Relaxed structures: ThCo2Sn2

In ThCo2Sn2, the spins of the Co atoms were started parallel, alternating in sign from one plane of Co to the next, or absent. Indices refer to the conventional cell of the ordered crystal (P4/nmm). The atoms, the lattice and the sizes of the moments relaxed in each state.

ThCo2Sn2 (P4/nmm), spins ferromagnetic, relaxed in PBEsol (VASP):
{"group": "P4/nmm", "origin": 2, "cell": {"a": 4.388, "c": 9.885}, "sites": [["Co", "2a", 0.25, 0.75, 0], ["Co", "2c", 0.25, 0.25, 0.6273], ["Sn", "2b", 0.25, 0.75, 0.5], ["Sn", "2c", 0.25, 0.25, 0.8739], ["Th", "2c", 0.25, 0.25, 0.235]]}

ThCo2Sn2 (P4/nmm), spins alternating (100) planes, relaxed in PBEsol (VASP):
{"group": "P4/nmm", "origin": 2, "cell": {"a": 4.353, "c": 10.013}, "sites": [["Co", "2a", 0.25, 0.75, 0], ["Co", "2c", 0.25, 0.25, 0.3705], ["Sn", "2b", 0.25, 0.75, 0.5], ["Sn", "2c", 0.25, 0.25, 0.1268], ["Th", "2c", 0.25, 0.25, 0.7613]]}

ThCo2Sn2 (P4/nmm), spins alternating (110) planes, relaxed in PBEsol (VASP):
{"group": "P4/nmm", "origin": 2, "cell": {"a": 4.388, "c": 9.885}, "sites": [["Co", "2a", 0.25, 0.75, 0], ["Co", "2c", 0.25, 0.25, 0.3727], ["Sn", "2b", 0.25, 0.75, 0.5], ["Sn", "2c", 0.25, 0.25, 0.1261], ["Th", "2c", 0.25, 0.25, 0.765]]}

ThCo2Sn2 (P4/nmm), no spin, relaxed in PBEsol (VASP):
{"group": "P4/nmm", "origin": 2, "cell": {"a": 4.353, "c": 10.013}, "sites": [["Co", "2a", 0.25, 0.75, 0], ["Co", "2c", 0.25, 0.25, 0.6295], ["Sn", "2b", 0.25, 0.75, 0.5], ["Sn", "2c", 0.25, 0.25, 0.8732], ["Th", "2c", 0.25, 0.25, 0.2387]]}
